Relaxed structures: In3Ga3NAs5

A uniaxial stress strained In3Ga3NAs5 along [001]. Positive strain is tensile. Indices refer to the conventional cell of the ordered crystal (Pm). The atoms and the rest of the lattice relaxed, so that the only stress is the imposed one.

In3Ga3NAs5 (Pm), relaxed in PBEsol (VASP):
{"group": "Pm", "cell": {"a": 6.994, "b": 4.023, "c": 9.797, "beta": 90.17}, "sites": [["As", "1a", 0.3246, 0, 0.9298], ["As", "1a", 0.687, 0, 0.5931], ["As", "1b", 0.1408, 0.5, 0.5675], ["As", "1b", 0.5006, 0.5, 0.2441], ["As", "1b", 0.8415, 0.5, 0.9342], ["Ga", "1a", 0.9967, 0, 0.0322], ["Ga", "1b", 0.5035, 0.5, 0.9981], ["Ga", "1b", 0.8386, 0.5, 0.6841], ["In", "1a", 0.3289, 0, 0.662], ["In", "1a", 0.7099, 0, 0.3228], ["In", "1b", 0.1287, 0.5, 0.3], ["N", "1a", 0.9992, 0, 0.2321]]}

In3Ga3NAs5 (Pm), relaxed in MS2 (GPAW):
{"group": "Pm", "cell": {"a": 7.008, "b": 4.031, "c": 9.822, "beta": 90.15}, "sites": [["As", "1a", 0.3249, 0, 0.9288], ["As", "1a", 0.6858, 0, 0.5924], ["As", "1b", 0.1419, 0.5, 0.5671], ["As", "1b", 0.5005, 0.5, 0.2453], ["As", "1b", 0.841, 0.5, 0.9343], ["Ga", "1a", 0.9975, 0, 0.0311], ["Ga", "1b", 0.5028, 0.5, 0.9989], ["Ga", "1b", 0.8386, 0.5, 0.6836], ["In", "1a", 0.3285, 0, 0.6615], ["In", "1a", 0.7102, 0, 0.3227], ["In", "1b", 0.1283, 0.5, 0.3], ["N", "1a", 0.9999, 0, 0.2344]]}

In3Ga3NAs5 (Pm), relaxed in LDA (CP2K):
{"group": "Pm", "cell": {"a": 6.945, "b": 3.994, "c": 9.733, "beta": 90.16}, "sites": [["As", "1a", 0.3248, 0, 0.9297], ["As", "1a", 0.6873, 0, 0.5931], ["As", "1b", 0.141, 0.5, 0.5678], ["As", "1b", 0.5003, 0.5, 0.2439], ["As", "1b", 0.8413, 0.5, 0.9342], ["Ga", "1a", 0.9969, 0, 0.0314], ["Ga", "1b", 0.5035, 0.5, 0.998], ["Ga", "1b", 0.8387, 0.5, 0.6842], ["In", "1a", 0.3292, 0, 0.6619], ["In", "1a", 0.7092, 0, 0.3231], ["In", "1b", 0.1286, 0.5, 0.3005], ["N", "1a", 0.9992, 0, 0.2321]]}

In3Ga3NAs5 (Pm), -1.6% uniaxial strain along [001], relaxed in PBEsol (VASP):
{"group": "Pm", "cell": {"a": 7.022, "b": 4.036, "c": 9.64, "beta": 90.18}, "sites": [["As", "1a", 0.3256, 0, 0.93], ["As", "1a", 0.6874, 0, 0.5936], ["As", "1b", 0.1402, 0.5, 0.5687], ["As", "1b", 0.4997, 0.5, 0.2473], ["As", "1b", 0.8406, 0.5, 0.9358], ["Ga", "1a", 0.9978, 0, 0.0303], ["Ga", "1b", 0.5029, 0.5, 0.9985], ["Ga", "1b", 0.8377, 0.5, 0.6839], ["In", "1a", 0.3298, 0, 0.6594], ["In", "1a", 0.7108, 0, 0.3211], ["In", "1b", 0.1276, 0.5, 0.2991], ["N", "1a", 0.9999, 0, 0.2324]]}

In3Ga3NAs5 (Pm), -1.6% uniaxial strain along [001], relaxed in LDA (CP2K):
{"group": "Pm", "cell": {"a": 6.972, "b": 4.008, "c": 9.577, "beta": 90.17}, "sites": [["As", "1a", 0.3258, 0, 0.9299], ["As", "1a", 0.6878, 0, 0.5936], ["As", "1b", 0.1405, 0.5, 0.569], ["As", "1b", 0.4994, 0.5, 0.247], ["As", "1b", 0.8405, 0.5, 0.9357], ["Ga", "1a", 0.9979, 0, 0.0296], ["Ga", "1b", 0.503, 0.5, 0.9983], ["Ga", "1b", 0.838, 0.5, 0.684], ["In", "1a", 0.3301, 0, 0.6593], ["In", "1a", 0.7098, 0, 0.3214], ["In", "1b", 0.1275, 0.5, 0.2995], ["N", "1a", 0.9997, 0, 0.2325]]}

In3Ga3NAs5 (Pm), -0.8% uniaxial strain along [001], relaxed in PBEsol (VASP):
{"group": "Pm", "cell": {"a": 7.008, "b": 4.029, "c": 9.718, "beta": 90.18}, "sites": [["As", "1a", 0.325, 0, 0.9299], ["As", "1a", 0.6872, 0, 0.5933], ["As", "1b", 0.1405, 0.5, 0.5681], ["As", "1b", 0.5002, 0.5, 0.2457], ["As", "1b", 0.841, 0.5, 0.935], ["Ga", "1a", 0.9972, 0, 0.0313], ["Ga", "1b", 0.5032, 0.5, 0.9982], ["Ga", "1b", 0.8382, 0.5, 0.684], ["In", "1a", 0.3293, 0, 0.6607], ["In", "1a", 0.7103, 0, 0.322], ["In", "1b", 0.1282, 0.5, 0.2995], ["N", "1a", 0.9995, 0, 0.2323]]}

In3Ga3NAs5 (Pm), -0.8% uniaxial strain along [001], relaxed in LDA (CP2K):
{"group": "Pm", "cell": {"a": 6.958, "b": 4.001, "c": 9.655, "beta": 90.17}, "sites": [["As", "1a", 0.3253, 0, 0.9298], ["As", "1a", 0.6875, 0, 0.5934], ["As", "1b", 0.1407, 0.5, 0.5684], ["As", "1b", 0.4999, 0.5, 0.2454], ["As", "1b", 0.8409, 0.5, 0.9349], ["Ga", "1a", 0.9974, 0, 0.0305], ["Ga", "1b", 0.5032, 0.5, 0.9982], ["Ga", "1b", 0.8383, 0.5, 0.6841], ["In", "1a", 0.3296, 0, 0.6607], ["In", "1a", 0.7095, 0, 0.3223], ["In", "1b", 0.1281, 0.5, 0.3001], ["N", "1a", 0.9995, 0, 0.2323]]}

In3Ga3NAs5 (Pm), +0.8% uniaxial strain along [001], relaxed in PBEsol (VASP):
{"group": "Pm", "cell": {"a": 6.979, "b": 4.015, "c": 9.875, "beta": 90.17}, "sites": [["As", "1a", 0.3241, 0, 0.9297], ["As", "1a", 0.6869, 0, 0.5928], ["As", "1b", 0.1411, 0.5, 0.5669], ["As", "1b", 0.5009, 0.5, 0.2427], ["As", "1b", 0.8418, 0.5, 0.9336], ["Ga", "1a", 0.9962, 0, 0.0331], ["Ga", "1b", 0.5036, 0.5, 0.9979], ["Ga", "1b", 0.8391, 0.5, 0.6843], ["In", "1a", 0.3286, 0, 0.6631], ["In", "1a", 0.7095, 0, 0.3236], ["In", "1b", 0.1291, 0.5, 0.3004], ["N", "1a", 0.999, 0, 0.2319]]}

In3Ga3NAs5 (Pm), +0.8% uniaxial strain along [001], relaxed in LDA (CP2K):
{"group": "Pm", "cell": {"a": 6.931, "b": 3.988, "c": 9.811, "beta": 90.16}, "sites": [["As", "1a", 0.3244, 0, 0.9295], ["As", "1a", 0.6872, 0, 0.5928], ["As", "1b", 0.1412, 0.5, 0.5673], ["As", "1b", 0.5006, 0.5, 0.2425], ["As", "1b", 0.8417, 0.5, 0.9335], ["Ga", "1a", 0.9965, 0, 0.0324], ["Ga", "1b", 0.5037, 0.5, 0.9979], ["Ga", "1b", 0.8391, 0.5, 0.6844], ["In", "1a", 0.3288, 0, 0.663], ["In", "1a", 0.7088, 0, 0.3238], ["In", "1b", 0.1291, 0.5, 0.3009], ["N", "1a", 0.9989, 0, 0.2319]]}

In3Ga3NAs5 (Pm), +1.6% uniaxial strain along [001], relaxed in PBEsol (VASP):
{"group": "Pm", "cell": {"a": 6.969, "b": 4.011, "c": 9.953, "beta": 90.16}, "sites": [["As", "1a", 0.3236, 0, 0.9296], ["As", "1a", 0.6868, 0, 0.5926], ["As", "1b", 0.1415, 0.5, 0.5665], ["As", "1b", 0.5012, 0.5, 0.2414], ["As", "1b", 0.8422, 0.5, 0.933], ["Ga", "1a", 0.9958, 0, 0.0339], ["Ga", "1b", 0.5038, 0.5, 0.9979], ["Ga", "1b", 0.8395, 0.5, 0.6843], ["In", "1a", 0.3283, 0, 0.6642], ["In", "1a", 0.7091, 0, 0.3242], ["In", "1b", 0.1295, 0.5, 0.3008], ["N", "1a", 0.9987, 0, 0.2317]]}

In3Ga3NAs5 (Pm), +1.6% uniaxial strain along [001], relaxed in MS2 (GPAW):
{"group": "Pm", "cell": {"a": 6.982, "b": 4.018, "c": 9.98, "beta": 90.15}, "sites": [["As", "1a", 0.324, 0, 0.9287], ["As", "1a", 0.6855, 0, 0.5919], ["As", "1b", 0.1426, 0.5, 0.5661], ["As", "1b", 0.5012, 0.5, 0.2425], ["As", "1b", 0.8417, 0.5, 0.9329], ["Ga", "1a", 0.9966, 0, 0.0327], ["Ga", "1b", 0.5033, 0.5, 0.9987], ["Ga", "1b", 0.8395, 0.5, 0.6838], ["In", "1a", 0.3278, 0, 0.6639], ["In", "1a", 0.7094, 0, 0.3241], ["In", "1b", 0.1291, 0.5, 0.3008], ["N", "1a", 0.9994, 0, 0.2339]]}

In3Ga3NAs5 (Pm), +1.6% uniaxial strain along [001], relaxed in LDA (CP2K):
{"group": "Pm", "cell": {"a": 6.919, "b": 3.982, "c": 9.889, "beta": 90.16}, "sites": [["As", "1a", 0.3239, 0, 0.9294], ["As", "1a", 0.687, 0, 0.5926], ["As", "1b", 0.1415, 0.5, 0.5668], ["As", "1b", 0.501, 0.5, 0.2412], ["As", "1b", 0.8422, 0.5, 0.9329], ["Ga", "1a", 0.9961, 0, 0.0332], ["Ga", "1b", 0.5039, 0.5, 0.9978], ["Ga", "1b", 0.8394, 0.5, 0.6844], ["In", "1a", 0.3285, 0, 0.6641], ["In", "1a", 0.7084, 0, 0.3244], ["In", "1b", 0.1295, 0.5, 0.3013], ["N", "1a", 0.9987, 0, 0.2317]]}

In3Ga3NAs5 (Pm), +1.6% uniaxial strain along [001], other dimensions held, relaxed in PBEsol (VASP):
{"group": "Pm", "cell": {"a": 6.994, "b": 4.023, "c": 9.953, "beta": 90.18}, "sites": [["As", "1a", 0.3239, 0, 0.9297], ["As", "1a", 0.6868, 0, 0.5925], ["As", "1b", 0.1415, 0.5, 0.567], ["As", "1b", 0.5012, 0.5, 0.2417], ["As", "1b", 0.8419, 0.5, 0.9332], ["Ga", "1a", 0.9959, 0, 0.0337], ["Ga", "1b", 0.5038, 0.5, 0.998], ["Ga", "1b", 0.8393, 0.5, 0.6841], ["In", "1a", 0.3285, 0, 0.6639], ["In", "1a", 0.7092, 0, 0.3236], ["In", "1b", 0.1295, 0.5, 0.3009], ["N", "1a", 0.9986, 0, 0.2316]]}

In3Ga3NAs5 (Pm), +1.6% uniaxial strain along [001], other dimensions held, relaxed in LDA (CP2K):
{"group": "Pm", "cell": {"a": 6.945, "b": 3.994, "c": 9.889, "beta": 90.17}, "sites": [["As", "1a", 0.3241, 0, 0.9295], ["As", "1a", 0.687, 0, 0.5925], ["As", "1b", 0.1415, 0.5, 0.5673], ["As", "1b", 0.5009, 0.5, 0.2415], ["As", "1b", 0.8418, 0.5, 0.9331], ["Ga", "1a", 0.9961, 0, 0.033], ["Ga", "1b", 0.5038, 0.5, 0.9979], ["Ga", "1b", 0.8392, 0.5, 0.6843], ["In", "1a", 0.3287, 0, 0.6638], ["In", "1a", 0.7085, 0, 0.3239], ["In", "1b", 0.1295, 0.5, 0.3014], ["N", "1a", 0.9986, 0, 0.2317]]}
